Relaxed structures: FeAl

In FeAl, one Fe atom in 16 was replaced by Cr, Cu or Ru. All runs used one cell of 32 atoms, in which the atoms and the lattice relaxed.

Cr substituting for Fe in FeAl (Pm-3m), 1 in 16, spin-polarized, relaxed in r2SCAN (doubtful):
{"group": "Fm-3m", "cell": {"a": 11.697}, "sites": [["Al", "32f", 0.1284, 0.1284, 0.3716], ["Al", "32f", 0.1323, 0.1323, 0.1323], ["Cr", "4a", 0, 0, 0], ["Fe", "4b", 0, 0, 0.5], ["Fe", "8c", 0.25, 0.25, 0.25], ["Fe", "24d", 0, 0.25, 0.25], ["Fe", "24e", 0, 0, 0.2437]]}

Cr substituting for Fe in FeAl (Pm-3m), 1 in 16, spin-polarized, relaxed in PBEsol (doubtful: the cells may differ in a second way, such as a distortion that only some of them made, so their differences needn't come from the stated change):
{"group": "Fm-3m", "cell": {"a": 11.424}, "sites": [["Al", "32f", 0.1252, 0.1252, 0.3748], ["Al", "32f", 0.1281, 0.1281, 0.1281], ["Cr", "4a", 0, 0, 0], ["Fe", "4b", 0, 0, 0.5], ["Fe", "8c", 0.25, 0.25, 0.25], ["Fe", "24d", 0, 0.25, 0.25], ["Fe", "24e", 0, 0, 0.2496]]}

Cr substituting for Fe in FeAl (Pm-3m), 1 in 16, spin-polarized, relaxed in r2SCAN+rVV10 (doubtful):
{"group": "Fm-3m", "cell": {"a": 11.704}, "sites": [["Al", "32f", 0.1308, 0.1308, 0.1308], ["Al", "32f", 0.1314, 0.1314, 0.3686], ["Cr", "4a", 0, 0, 0], ["Fe", "4b", 0, 0, 0.5], ["Fe", "8c", 0.25, 0.25, 0.25], ["Fe", "24d", 0, 0.25, 0.25], ["Fe", "24e", 0, 0, 0.2533]]}

Cu substituting for Fe in FeAl (Pm-3m), 1 in 16, spin-polarized, relaxed in PBEsol (doubtful: the cells may differ in a second way, such as a distortion that only some of them made, so their differences needn't come from the stated change):
{"group": "Fm-3m", "cell": {"a": 11.403}, "sites": [["Al", "32f", 0.1259, 0.1259, 0.3741], ["Al", "32f", 0.1275, 0.1275, 0.1275], ["Cu", "4a", 0, 0, 0], ["Fe", "4b", 0, 0, 0.5], ["Fe", "8c", 0.25, 0.25, 0.25], ["Fe", "24d", 0, 0.25, 0.25], ["Fe", "24e", 0, 0, 0.2513]]}

Cu substituting for Fe in FeAl (Pm-3m), 1 in 16, spin-polarized, relaxed in r2SCAN+rVV10 (doubtful):
{"group": "Fm-3m", "cell": {"a": 11.676}, "sites": [["Al", "32f", 0.1289, 0.1289, 0.1289], ["Al", "32f", 0.1326, 0.1326, 0.3674], ["Cu", "4a", 0, 0, 0], ["Fe", "4b", 0, 0, 0.5], ["Fe", "8c", 0.25, 0.25, 0.25], ["Fe", "24d", 0, 0.25, 0.25], ["Fe", "24e", 0, 0, 0.2601]]}

Ru substituting for Fe in FeAl (Pm-3m), 1 in 16, spin-polarized, relaxed in r2SCAN (doubtful):
{"group": "Fm-3m", "cell": {"a": 11.69}, "sites": [["Al", "32f", 0.1252, 0.1252, 0.3748], ["Al", "32f", 0.1261, 0.1261, 0.1261], ["Fe", "4b", 0, 0, 0.5], ["Fe", "8c", 0.25, 0.25, 0.25], ["Fe", "24d", 0, 0.25, 0.25], ["Fe", "24e", 0, 0, 0.2502], ["Ru", "4a", 0, 0, 0]]}

Ru substituting for Fe in FeAl (Pm-3m), 1 in 16, spin-polarized, relaxed in PBEsol (doubtful: the cells may differ in a second way, such as a distortion that only some of them made, so their differences needn't come from the stated change):
{"group": "Fm-3m", "cell": {"a": 11.425}, "sites": [["Al", "32f", 0.1257, 0.1257, 0.3743], ["Al", "32f", 0.1265, 0.1265, 0.1265], ["Fe", "4b", 0, 0, 0.5], ["Fe", "8c", 0.25, 0.25, 0.25], ["Fe", "24d", 0, 0.25, 0.25], ["Fe", "24e", 0, 0, 0.2526], ["Ru", "4a", 0, 0, 0]]}

Ru substituting for Fe in FeAl (Pm-3m), 1 in 16, spin-polarized, relaxed in r2SCAN+rVV10 (doubtful):
{"group": "Fm-3m", "cell": {"a": 11.679}, "sites": [["Al", "32f", 0.1279, 0.1279, 0.1279], ["Al", "32f", 0.1319, 0.1319, 0.3681], ["Fe", "4b", 0, 0, 0.5], ["Fe", "8c", 0.25, 0.25, 0.25], ["Fe", "24d", 0, 0.25, 0.25], ["Fe", "24e", 0, 0, 0.2563], ["Ru", "4a", 0, 0, 0]]}
